Crystal record: TaNbC2 (C2/c)

This crystal was built from TaNbC2 (C2/m; itself made from NbC by substitution) by rearranging the Nb and Ta atoms into a pattern of space group C2/c.

The geometry is from PBEsol (VASP, 520 eV cutoff) under symmetry constraints. Values from the machine-learned potential PET-OMAD-S follow a separate relaxation.

Computing times, on virtual CPUs of a shared Intel Xeon server
Method | k-points | One run
PBEsol (VASP) | 6×6×6 | 3.2 min on 4 CPUs
PET-OMAD-S | n/a | under 1 s on 1 CPU
One run is the wall time to compute the 16-atom cell from scratch, at fixed geometry with those k-points, plus any analysis of its bands, orbitals and charges, which differs between methods.

The formation energy's elemental references include diamond-cubic C. The density of states is a broadened average over interpolated bands, and can be 20% or more from the value at the Fermi level itself. The k-mesh alone can make changes of about 3% in the density of states, so its trend here is hardly resolved.

The crystal is monoclinic (C2/c). Its primitive cell in POSCAR format:
TaNbC2
1.0
0.9063 1.5725 5.1309
-0.0002 6.2896 -0.0015
-5.4465 -3.1456 0.0001
C Nb Ta
8 4 4
Direct
0.5025 0.2489 0.7465
0.5011 0.7457 0.7446
0.9998 0.9977 0.4979
0.0011 0.5009 0.4998
0.4998 0.7476 0.2478
0.5011 0.251 0.2498
0.0011 0.9957 0.9946
0.0025 0.499 0.9966
0.749 0.8747 0.1222
0.7533 0.3719 0.1222
0.2533 0.1233 0.8736
0.249 0.1234 0.3708
0.2528 0.6234 0.8731
0.7494 0.8742 0.6223
0.7528 0.3724 0.6221
0.2494 0.6232 0.3713

Property | Method and value
Formation energy (eV/atom) | PBEsol gives −0.661, PET-OMAD-S gives −0.664
Volume per atom (Å³) | PBEsol gives 10.99, PET-OMAD-S gives 10.99
Bulk modulus (GPa) | PET-OMAD-S gives 291
Density of states within 0.4 eV of E_F (states/eV per atom) | PBEsol gives 0.34

It has no band gap in PBEsol, and the states at the Fermi level are mainly Nb d and Ta d.

A sample of this composition has been made, with a cell that fits Fm-3m (Demirskyi et al., 2022).

At 0 K, PET-OMAD-S finds no imaginary vibration in a supercell of 32 atoms.